Relaxed structures from a DFT study of interstitial Zn in MgF2 (P42/mnm)

They can include metastable forms and reference structures, such as a clean host or a free molecule. Learned potentials proposed many of the starting structures, and made any amorphous part.

A periodic cell (F52Mg26Zn, charge +1, net moment 1 μB), relaxed in HSE06:
79
Lattice="9.2388 0 -3.0447 0 4.6194 -9.1341 4.6194 9.2388 0" pbc="T T T"
F 8.537 5.404 -10.663
Zn 6.658 5.938 -10.659
F 10.112 8.322 -10.669
Mg 7.093 8.549 -10.67
F 8.309 10.07 -10.671
Mg 11.619 11.619 -10.658
F 10.232 13.093 -10.66
F 1.442 5.971 -9.165
F 6.104 10.445 -9.227
F 10.677 10.701 -9.188
F 7.807 12.375 -9.174
Mg 4.498 4.546 -9.063
Mg 9.351 4.548 -9.125
F 10.658 6.004 -9.117
F 3.12 7.853 -9.121
Mg 4.459 9.264 -9.097
Mg 9.42 9.267 -9.061
F 12.463 12.511 -9.125
F 7.865 8.04 -8.995
F 5.898 5.851 -8.824
F 8.381 5.563 -7.661
F 5.57 12.815 -7.664
F 5.436 3.598 -7.595
F 3.618 5.457 -7.569
Mg 2.278 6.892 -7.608
Mg 6.934 6.932 -7.586
F 5.469 8.305 -7.646
F 10.194 8.327 -7.573
F 3.727 10.203 -7.582
F 8.427 10.189 -7.616
F 12.964 10.165 -7.643
Mg 6.958 11.459 -7.601
Mg 11.564 11.569 -7.614
F 3.185 3.192 -6.076
F 7.821 3.267 -6.113
Mg 4.614 4.578 -6.086
Mg 9.242 4.641 -6.134
F 6.038 5.964 -6.067
F 10.683 5.995 -6.111
F 3.173 7.866 -6.118
F 7.801 7.851 -6.088
Mg 4.625 9.195 -6.084
Mg 9.241 9.236 -6.084
F 6.028 10.568 -6.112
F 10.68 10.608 -6.12
F 8.378 0.949 -4.559
Mg 2.279 2.256 -4.584
Mg 6.934 2.33 -4.612
F 0.905 3.654 -4.556
F 10.194 3.706 -4.64
F 3.721 5.57 -4.603
F 8.427 5.595 -4.59
Mg 2.322 6.935 -4.575
Mg 6.924 6.876 -4.583
Mg 11.521 6.984 -4.591
F 10.041 8.232 -4.588
F 8.243 10.081 -4.606
F 5.48 3.696 -4.534
F 5.494 8.251 -4.545
F 5.914 1.23 -3.367
F 7.875 3.42 -3.207
Mg 9.42 4.65 -3.151
F 3.169 3.188 -3.08
Mg 4.45 4.644 -3.083
F 3.195 7.871 -3.052
F 12.448 7.896 -3.071
Mg 9.115 9.178 -3.111
Mg 4.583 9.255 -3.068
F 1.413 1.337 -3.048
F 6.097 5.83 -2.968
F 10.681 6.078 -3.003
F 7.801 7.766 -3.027
F 5.491 8.278 -1.572
F 3.712 0.869 -1.521
Mg 2.31 2.276 -1.549
F 5.246 3.745 -1.523
F 3.654 5.605 -1.517
Mg 6.873 6.96 -1.535
Mg 4.697 9.192 -0.045

A periodic cell (F52Mg26Zn), relaxed in HSE06:
79
Lattice="9.2388 0 -3.0447 0 4.6194 -9.1341 4.6194 9.2388 0" pbc="T T T"
F 8.304 5.52 -10.651
Mg 6.954 6.973 -10.672
F 8.269 10.028 -10.736
Mg 11.562 11.524 -10.654
F 10.227 12.975 -10.723
F 10.173 8.407 -10.624
Mg 4.818 4.594 -9.17
F 6.102 6.031 -9.16
F 10.641 6.031 -9.164
F 3.204 7.873 -9.159
F 8.19 12.07 -9.241
Mg 9.194 4.608 -9.122
F 7.848 7.848 -9.131
Mg 4.624 9.239 -9.139
Mg 9.213 9.276 -9.139
F 6.033 10.613 -9.149
F 10.637 10.639 -9.126
F 12.361 12.493 -9.092
Zn 2.329 4.624 -8.444
F 5.545 3.732 -7.572
F 8.337 5.551 -7.619
Mg 6.933 6.943 -7.596
Mg 11.534 6.933 -7.608
Mg 2.345 7.103 -7.57
F 5.541 8.348 -7.604
F 10.146 8.33 -7.618
F 3.716 10.132 -7.603
F 8.307 10.057 -7.564
F 12.965 10.168 -7.603
Mg 6.924 11.392 -7.577
Mg 11.538 11.532 -7.596
F 4.036 5.884 -7.48
F 5.216 12.657 -7.521
F 3.224 3.212 -6.098
F 7.829 3.225 -6.087
Mg 9.214 4.638 -6.108
Mg 4.655 4.657 -6.064
F 10.616 6.033 -6.116
F 7.851 7.836 -6.071
Mg 4.63 9.24 -6.068
Mg 9.256 9.209 -6.076
F 10.611 10.645 -6.097
F 6.124 5.988 -6.038
F 3.189 7.924 -6.019
F 6.053 10.578 -6.031
Mg 2.317 2.316 -4.557
Mg 6.902 2.319 -4.585
F 0.899 3.707 -4.576
F 5.518 3.714 -4.554
F 10.195 3.796 -4.646
F 3.7 5.537 -4.564
F 8.35 5.537 -4.556
Mg 11.515 6.892 -4.582
F 5.532 8.31 -4.562
F 10.142 8.314 -4.566
F 12.859 10.109 -4.644
F 8.345 10.155 -4.564
Mg 6.96 6.934 -4.548
F 6.033 1.41 -3.05
F 3.231 3.224 -3.059
F 7.853 3.194 -3.088
Mg 9.264 4.577 -3.076
F 6.006 6.029 -3.055
F 12.394 7.813 -3.086
Mg 4.621 9.219 -3.059
Mg 9.249 9.251 -3.056
Mg 13.663 9.256 -3.093
F 1.41 1.388 -3.039
Mg 4.615 4.633 -3.045
F 10.637 5.998 -3.036
F 3.213 7.821 -3.043
F 7.844 7.851 -3.028
F 3.759 0.939 -1.522
Mg 2.3 2.35 -1.549
F 5.531 3.718 -1.529
F 3.705 5.524 -1.524
Mg 6.952 6.875 -1.544
F 5.505 8.315 -1.512
F 1.074 1.729 -0.107

A periodic cell (F52Mg26Zn, charge +2), relaxed in DD-RSH-CAM:
79
Lattice="9.2388 0 -3.0447 0 4.6194 -9.1341 4.6194 9.2388 0" pbc="T T T"
F 8.5 5.437 -10.661
Zn 6.675 5.698 -10.661
F 10.144 8.335 -10.671
Mg 6.968 8.94 -10.672
F 8.4 10.157 -10.672
Mg 11.632 11.544 -10.658
F 10.263 13.145 -10.663
F 6.166 10.372 -9.35
F 7.761 7.997 -9.212
F 10.691 10.686 -9.169
F 12.447 12.523 -9.164
Mg 9.367 4.542 -9.116
F 1.442 5.952 -9.141
F 10.674 5.989 -9.124
F 3.116 7.81 -9.135
Mg 4.456 9.184 -9.108
Mg 9.414 9.239 -9.089
F 7.785 12.408 -9.144
Mg 4.481 4.579 -9.042
F 5.934 5.947 -8.979
F 8.367 5.555 -7.681
F 8.399 10.138 -7.652
F 5.557 12.831 -7.663
F 5.464 3.671 -7.617
F 3.668 5.493 -7.566
Mg 2.288 6.894 -7.597
Mg 6.949 6.963 -7.613
F 5.48 8.309 -7.648
F 10.166 8.31 -7.601
F 3.75 10.159 -7.614
F 12.968 10.162 -7.642
Mg 6.973 11.465 -7.581
Mg 11.564 11.579 -7.611
F 3.191 3.19 -6.081
F 7.812 3.263 -6.101
Mg 4.619 4.596 -6.073
Mg 9.235 4.638 -6.125
F 6.052 5.99 -6.098
F 10.669 6.003 -6.093
F 3.18 7.848 -6.104
F 7.828 7.839 -6.109
Mg 4.627 9.19 -6.08
Mg 9.261 9.24 -6.105
F 6.038 10.575 -6.117
F 10.671 10.646 -6.101
Mg 2.268 2.254 -4.585
Mg 6.936 2.366 -4.594
F 0.894 3.66 -4.552
F 10.139 3.674 -4.611
F 3.729 5.546 -4.565
F 8.389 5.54 -4.561
Mg 2.323 6.923 -4.566
Mg 6.943 6.885 -4.622
Mg 11.533 6.968 -4.585
F 10.086 8.303 -4.568
F 8.287 10.113 -4.623
F 8.351 0.948 -4.528
F 5.48 3.712 -4.53
F 5.496 8.247 -4.541
F 5.939 1.335 -3.211
F 1.407 1.326 -3.052
F 3.14 3.158 -3.063
Mg 4.433 4.575 -3.07
Mg 9.403 4.621 -3.128
F 7.787 7.794 -3.066
Mg 9.098 9.208 -3.144
Mg 4.562 9.257 -3.07
F 7.762 3.384 -2.997
F 10.695 6.055 -3.023
F 3.187 7.856 -3.041
F 12.436 7.9 -3.038
F 6.159 5.753 -2.845
F 5.479 8.3 -1.567
F 3.713 0.842 -1.527
Mg 2.27 2.253 -1.543
F 5.29 3.607 -1.526
F 3.677 5.535 -1.513
Mg 6.901 7.067 -1.542
Mg 4.698 9.189 -0.044

A periodic cell (F52Mg26Zn), relaxed in DD-RSH-CAM:
79
Lattice="9.2388 0 -3.0447 0 4.6194 -9.1341 4.6194 9.2388 0" pbc="T T T"
F 8.3 5.511 -10.662
Mg 6.95 6.972 -10.674
F 8.289 10.023 -10.734
Mg 11.559 11.518 -10.656
F 10.228 12.98 -10.722
F 10.17 8.41 -10.63
F 8.163 12.059 -9.271
Mg 4.839 4.602 -9.183
F 6.113 6.036 -9.159
Mg 9.186 4.605 -9.121
F 10.632 6.068 -9.145
F 7.84 7.845 -9.134
F 3.196 7.876 -9.147
Mg 4.624 9.239 -9.14
Mg 9.22 9.267 -9.14
F 6.041 10.606 -9.139
F 10.642 10.639 -9.128
F 12.352 12.478 -9.092
Zn 2.329 4.625 -8.441
F 5.545 3.746 -7.586
F 8.334 5.535 -7.617
Mg 6.936 6.945 -7.594
Mg 11.537 6.935 -7.6
Mg 2.348 7.13 -7.552
F 10.145 8.337 -7.611
F 5.536 8.357 -7.602
F 8.32 10.049 -7.569
F 3.72 10.123 -7.602
F 12.966 10.16 -7.602
Mg 6.934 11.366 -7.568
Mg 11.536 11.533 -7.598
F 5.213 12.682 -7.499
F 4.033 5.88 -7.44
F 3.233 3.174 -6.079
F 7.818 3.223 -6.091
Mg 9.217 4.638 -6.106
Mg 4.664 4.663 -6.064
F 10.625 6.037 -6.11
F 7.848 7.835 -6.074
Mg 4.631 9.242 -6.062
Mg 9.257 9.211 -6.077
F 10.621 10.652 -6.097
F 6.128 6.009 -6.037
F 3.186 7.93 -6.012
F 6.059 10.577 -6.033
Mg 2.317 2.313 -4.554
Mg 6.903 2.325 -4.587
F 0.889 3.714 -4.574
F 5.52 3.727 -4.556
F 10.174 3.798 -4.642
F 3.714 5.534 -4.559
F 8.35 5.531 -4.563
Mg 6.958 6.936 -4.553
Mg 11.517 6.892 -4.583
F 5.525 8.323 -4.557
F 10.139 8.321 -4.57
F 8.351 10.141 -4.562
F 12.859 10.109 -4.64
F 6.045 1.412 -3.057
F 3.217 3.226 -3.057
F 7.844 3.191 -3.084
Mg 9.256 4.583 -3.079
F 6.023 6.022 -3.056
F 12.379 7.807 -3.084
Mg 4.617 9.225 -3.058
Mg 9.251 9.245 -3.061
Mg 13.633 9.247 -3.105
F 1.412 1.405 -3.042
Mg 4.615 4.631 -3.046
F 10.646 5.998 -3.042
F 3.203 7.82 -3.042
F 7.842 7.832 -3.035
Mg 2.297 2.361 -1.55
F 3.791 0.948 -1.547
F 5.526 3.725 -1.528
F 3.712 5.515 -1.524
Mg 6.957 6.859 -1.548
F 5.469 8.307 -1.526
F 1.105 1.716 -0.131

A periodic cell (F52Mg26Zn, charge +1, net moment 1 μB), relaxed in HSE06:
79
Lattice="9.2388 0 -3.0447 0 4.6194 -9.1341 4.6194 9.2388 0" pbc="T T T"
F 8.51 5.378 -10.668
Zn 6.601 5.81 -10.658
Mg 7.218 8.292 -10.673
F 10.099 8.344 -10.675
F 8.217 9.983 -10.671
Mg 11.629 11.613 -10.661
F 10.257 13.122 -10.66
F 1.424 6.012 -9.162
F 6.019 10.562 -9.153
F 10.647 10.73 -9.201
F 7.833 12.34 -9.195
Mg 9.359 4.562 -9.121
F 10.626 6.049 -9.124
F 3.17 7.835 -9.127
Mg 4.493 9.272 -9.096
Mg 9.412 9.284 -9.052
F 12.485 12.495 -9.127
Mg 4.466 4.542 -9.045
F 7.918 7.984 -8.947
F 5.859 5.865 -8.809
F 8.357 5.537 -7.657
F 5.609 12.88 -7.65
F 5.442 3.609 -7.591
F 3.588 5.446 -7.559
Mg 2.283 6.912 -7.608
Mg 6.926 6.918 -7.572
F 5.497 8.322 -7.64
F 10.221 8.36 -7.572
F 3.696 10.172 -7.58
F 8.402 10.179 -7.612
F 12.945 10.155 -7.641
Mg 6.952 11.477 -7.599
Mg 11.56 11.569 -7.623
F 3.206 3.178 -6.07
F 7.835 3.25 -6.122
Mg 4.61 4.579 -6.079
Mg 9.241 4.645 -6.133
F 6.016 5.979 -6.062
F 10.657 6.024 -6.117
F 7.811 7.837 -6.085
F 3.191 7.858 -6.117
Mg 4.628 9.207 -6.086
Mg 9.236 9.232 -6.085
F 6.003 10.608 -6.106
F 10.664 10.618 -6.128
F 8.36 0.926 -4.564
Mg 2.287 2.272 -4.577
Mg 6.93 2.313 -4.628
F 0.933 3.685 -4.551
F 10.229 3.744 -4.642
F 3.685 5.54 -4.606
F 8.401 5.585 -4.596
Mg 2.323 6.94 -4.576
Mg 6.913 6.893 -4.575
Mg 11.524 6.979 -4.595
F 10.053 8.243 -4.588
F 5.515 8.296 -4.556
F 8.215 10.065 -4.615
F 5.509 3.71 -4.538
F 5.876 1.243 -3.381
F 7.93 3.363 -3.259
Mg 9.409 4.672 -3.165
F 3.223 3.166 -3.066
Mg 4.479 4.655 -3.084
F 3.223 7.85 -3.05
F 12.478 7.87 -3.075
Mg 9.085 9.171 -3.125
Mg 4.592 9.259 -3.07
F 1.403 1.368 -3.044
F 6.013 5.941 -3.039
F 10.647 6.113 -2.993
F 7.826 7.731 -3.005
F 5.524 8.308 -1.574
F 3.705 0.853 -1.518
Mg 2.319 2.289 -1.547
F 5.368 3.846 -1.524
F 3.625 5.564 -1.514
Mg 6.844 6.91 -1.534
Mg 4.711 9.198 -0.051

A periodic cell (F52Mg26Zn, charge +1, net moment 1 μB), relaxed in HSE06:
79
Lattice="9.2388 0 -3.0447 0 4.6194 -9.1341 4.6194 9.2388 0" pbc="T T T"
Mg 11.582 11.39 -10.767
F 10.343 12.915 -10.822
Mg 6.988 7.077 -10.705
F 10.129 8.424 -10.69
F 8.296 10.142 -10.674
F 8.268 5.481 -10.638
Mg 9.331 4.652 -9.151
F 6.121 6.264 -9.156
F 3.195 7.805 -9.155
Mg 4.597 9.194 -9.157
F 12.368 12.511 -9.155
Mg 6.167 4.413 -9.12
Zn 3.615 4.91 -9.133
F 1.512 5.939 -9.121
F 10.517 6.164 -9.114
F 7.914 7.894 -9.141
Mg 9.241 9.309 -9.13
F 5.939 10.589 -9.142
F 10.643 10.707 -9.141
F 7.695 12.27 -9.136
F 8.176 5.44 -7.703
F 0.903 3.71 -7.612
Mg 11.547 6.963 -7.606
Mg 2.243 7.079 -7.556
Mg 6.992 7.067 -7.582
F 5.547 8.356 -7.608
F 10.178 8.402 -7.615
F 3.711 10.08 -7.608
F 8.312 10.131 -7.588
F 12.97 10.099 -7.62
Mg 6.859 11.451 -7.59
Mg 11.59 11.376 -7.513
F 5.719 3.655 -7.436
F 3.514 5.648 -7.286
F 7.897 3.138 -6.08
F 3.216 3.198 -6.127
Mg 4.622 4.622 -6.053
Mg 9.198 4.621 -6.12
F 10.576 6.048 -6.135
F 6.018 6.059 -6.133
F 7.884 7.836 -6.063
F 3.17 7.923 -6.054
Mg 4.645 9.198 -6.077
Mg 9.247 9.237 -6.079
F 5.973 10.638 -6.066
F 10.658 10.589 -6.025
Mg 2.31 2.314 -4.588
F 0.892 3.741 -4.599
F 5.531 3.711 -4.557
F 10.101 3.765 -4.57
F 8.285 5.524 -4.614
F 3.686 5.551 -4.56
Mg 6.923 6.93 -4.573
Mg 11.539 6.919 -4.614
F 5.559 8.33 -4.558
F 10.171 8.329 -4.572
F 8.318 10.145 -4.595
Mg 6.928 2.306 -4.546
F 12.962 10.132 -4.537
F 1.296 1.49 -3.088
F 7.883 3.232 -3.084
F 3.15 3.301 -3.103
Mg 4.583 4.631 -3.066
Mg 9.188 4.682 -3.079
F 5.981 6.014 -3.087
F 10.624 5.995 -3.115
F 12.521 7.748 -3.074
Mg 9.246 9.234 -3.085
F 6.039 1.421 -3.01
F 3.236 7.836 -3.04
F 7.862 7.789 -3.03
Mg 4.644 9.233 -3.04
F 3.524 1.019 -1.849
Mg 2.22 2.43 -1.608
F 5.528 3.749 -1.562
Mg 6.85 6.846 -1.56
F 3.663 5.493 -1.534
F 5.557 8.342 -1.528
Mg 4.596 9.197 -0.01

A periodic cell (F52Mg26Zn, charge +1, net moment 1 μB), relaxed in DD-RSH-CAM:
79
Lattice="9.2388 0 -3.0447 0 4.6194 -9.1341 4.6194 9.2388 0" pbc="T T T"
F 8.463 5.246 -10.665
Zn 6.614 5.804 -10.656
Mg 7.201 8.311 -10.668
F 10.098 8.362 -10.675
F 8.208 9.976 -10.671
Mg 11.64 11.604 -10.66
F 10.291 13.163 -10.658
F 1.418 6.012 -9.152
F 6.033 10.578 -9.156
F 10.647 10.735 -9.197
F 7.839 12.348 -9.196
Mg 9.362 4.539 -9.117
F 10.626 6.042 -9.143
F 3.164 7.83 -9.132
Mg 4.486 9.284 -9.101
F 12.49 12.454 -9.111
Mg 4.478 4.543 -9.036
Mg 9.41 9.29 -9.049
F 7.899 8.026 -8.945
F 5.895 5.833 -8.811
F 8.368 5.528 -7.658
F 5.623 12.874 -7.652
F 5.437 3.613 -7.581
F 3.611 5.452 -7.563
Mg 2.288 6.914 -7.612
Mg 6.921 6.919 -7.572
F 5.481 8.323 -7.643
F 10.21 8.363 -7.58
F 12.947 10.138 -7.637
F 3.699 10.162 -7.585
F 8.417 10.188 -7.604
Mg 6.956 11.477 -7.599
Mg 11.56 11.561 -7.614
F 3.198 3.177 -6.071
F 7.83 3.238 -6.116
Mg 4.607 4.58 -6.074
Mg 9.241 4.643 -6.132
F 6.021 5.989 -6.061
F 10.655 6.031 -6.126
F 3.183 7.846 -6.116
F 7.801 7.836 -6.089
Mg 4.627 9.206 -6.086
Mg 9.236 9.233 -6.09
F 6.016 10.605 -6.103
F 10.672 10.623 -6.119
F 8.37 0.918 -4.56
Mg 2.292 2.27 -4.575
Mg 6.929 2.314 -4.623
F 10.215 3.746 -4.635
F 3.681 5.534 -4.605
F 8.411 5.591 -4.605
Mg 2.314 6.938 -4.581
Mg 6.912 6.897 -4.577
Mg 11.516 6.976 -4.601
F 10.047 8.248 -4.598
F 5.512 8.307 -4.558
F 8.239 10.073 -4.612
F 0.932 3.687 -4.548
F 5.491 3.711 -4.537
F 5.908 1.214 -3.373
F 7.904 3.406 -3.256
Mg 9.404 4.678 -3.17
F 3.209 3.17 -3.059
Mg 4.47 4.666 -3.086
F 3.211 7.844 -3.055
F 12.479 7.835 -3.086
Mg 9.095 9.175 -3.132
Mg 4.59 9.255 -3.07
F 1.411 1.373 -3.044
F 6.021 5.969 -3.045
F 10.638 6.122 -2.991
F 7.826 7.744 -3.01
F 5.523 8.317 -1.573
F 3.722 0.85 -1.518
Mg 2.312 2.286 -1.544
F 5.363 3.906 -1.529
F 3.606 5.561 -1.519
Mg 6.846 6.93 -1.536
Mg 4.712 9.177 -0.051
